Crystal record: Mo2Pd10CuAg3 (Amm2)

This crystal was derived from VPd5Ag2 (I4/mmm) by replacing V by Mo, then replacing 25% of the Ag by Cu in an ordered pattern.

r2SCAN: meta-GGA DFT (our DFT code), gave the structure
HSE06: hybrid DFT (our DFT code), at the r2SCAN geometry
PBEsol: plane-wave DFT (our DFT code), relaxed for itself

Computing times, on virtual CPUs of a shared AMD EPYC server
Method | k-points | One run
r2SCAN (our DFT code) | 5×6×6 | 1.8 min on 2 CPUs
r2SCAN (VASP) | 5×6×6 | not given
PBEsol (our DFT code) | 5×6×6 | 2.7 min on 1 CPU
r2SCAN+SOC (our DFT code) | 5×6×6 | 2.4 min on 6 CPUs
HSE06 (our DFT code) | 5×6×6 | 1.8 min on 16 CPUs
One run is the wall time to compute the 16-atom cell from scratch, at fixed geometry with those k-points, plus any analysis of its bands, orbitals and charges, which differs between methods.

HSE06 tends to make a metal's bands too wide and its moments too large, so a GGA is often nearer to measurement. The density of states is a broadened average over interpolated bands, and can be 20% or more from the value at the Fermi level itself. The k-mesh alone can make changes of about 3% in the density of states, so its trend here is hardly resolved.

data_Mo2Pd10CuAg3
_symmetry_space_group_name_H-M 'Amm2'
_symmetry_Int_Tables_number 38
_cell_length_a 5.575
_cell_length_b 5.578
_cell_length_c 15.574
_cell_angle_alpha 90
_cell_angle_beta 90
_cell_angle_gamma 90
loop_
_atom_site_label
_atom_site_fract_x
_atom_site_fract_y
_atom_site_fract_z
Mo1 0 0 0.0016
Mo2 0.5 0 0.4987
Pd1 0 0 0.4995
Pd2 0.5 0 0.0008
Pd3 0.2472 0.2534 0.3803
Pd4 0.2478 0.2531 0.1201
Cu1 0 0 0.7452
Ag1 0.5 0 0.2483
Ag2 0.5 0 0.7522
Ag3 0 0 0.252

At 0 K, the machine-learned potential MACE-MPA-0 finds no imaginary vibration in a supercell of 64 atoms. Its r2SCAN energy of mixing from MoPd5Ag2 and MoPd5Cu2 in the I4/mmm structure is +14 meV/atom.

Method | Formation energy (eV/atom) | Volume per atom (Å³) | Density of states within 0.4 eV of E_F (states/eV per atom)
r2SCAN | −0.042 | 15.13 | 0.70
HSE06 | n/a | n/a | 0.52
PBEsol | −0.062 | 14.78 | 0.75

It has no band gap in r2SCAN, and the states at the Fermi level are mainly Mo d and Pd d. It has none in HSE06 either.